Relaxed structures: AgGaSe2

The Ga and Ag atoms of AgGaSe2 were arranged in different patterns on the sites that they share. All patterns used one cell of 16 atoms with 8 of these sites, and the atoms and the lattice relaxed.

AgGaSe2 (Fdd2), relaxed in r2SCAN (VASP):
{"group": "Fdd2", "cell": {"a": 8.499, "b": 8.5, "c": 11.01}, "sites": [["Ag", "8a", 0, 0, 0.1318], ["Ga", "8a", 0, 0, 0.6316], ["Se", "16b", 0.016, 0.2659, 0.0068]]}

AgGaSe2 (Ama2), relaxed in r2SCAN (VASP):
{"group": "Ama2", "cell": {"a": 8.36, "b": 8.448, "c": 11.398}, "sites": [["Ag", "4a", 0, 0, 0.0073], ["Ag", "4b", 0.25, 0.2395, 0.2561], ["Ga", "4a", 0, 0, 0.5137], ["Ga", "4b", 0.25, 0.2143, 0.7555], ["Se", "4b", 0.25, 0.4734, 0.8829], ["Se", "4b", 0.25, 0.499, 0.3791], ["Se", "8c", 0.0161, 0.2393, 0.6291]]}

AgGaSe2 (Ama2), relaxed in PBEsol (VASP):
{"group": "Ama2", "cell": {"a": 8.29, "b": 8.321, "c": 11.413}, "sites": [["Ag", "4a", 0, 0, 0.008], ["Ag", "4b", 0.25, 0.2426, 0.7582], ["Ga", "4a", 0, 0, 0.4995], ["Ga", "4b", 0.25, 0.2184, 0.2573], ["Se", "4b", 0.25, 0.4789, 0.131], ["Se", "4b", 0.25, 0.4985, 0.6334], ["Se", "8c", 0.0131, 0.2437, 0.3833]]}

AgGaSe2 (Aem2), relaxed in r2SCAN (VASP):
{"group": "Aem2", "cell": {"a": 8.45, "b": 8.31, "c": 11.442}, "sites": [["Ag", "4a", 0, 0, 0.0116], ["Ag", "4c", 0.2415, 0.25, 0.2557], ["Ga", "4b", 0.5, 0, 0.495], ["Ga", "4c", 0.2586, 0.25, 0.7571], ["Se", "4c", 0.0267, 0.25, 0.6465], ["Se", "4c", 0.4936, 0.25, 0.622], ["Se", "8d", 0.2624, 0.0138, 0.8825]]}

AgGaSe2 (Aem2), relaxed in PBEsol (VASP):
{"group": "Aem2", "cell": {"a": 8.307, "b": 8.255, "c": 11.442}, "sites": [["Ag", "4b", 0.5, 0, 0.4999], ["Ag", "4c", 0.2484, 0.25, 0.7566], ["Ga", "4a", 0, 0, 0.0189], ["Ga", "4c", 0.2471, 0.25, 0.2566], ["Se", "4c", 0.0081, 0.25, 0.3912], ["Se", "4c", 0.4836, 0.25, 0.3681], ["Se", "8d", 0.2429, 0.0113, 0.1313]]}

AgGaSe2 (Pmn21), relaxed in r2SCAN (VASP):
{"group": "Pmn2_1", "cell": {"a": 4.089, "b": 8.383, "c": 5.887}, "sites": [["Ag", "2a", 0, 0.3621, 0.5103], ["Ga", "2a", 0, 0.8721, 0.4755], ["Se", "2a", 0, 0.111, 0.2291], ["Se", "2a", 0, 0.6321, 0.2844]]}
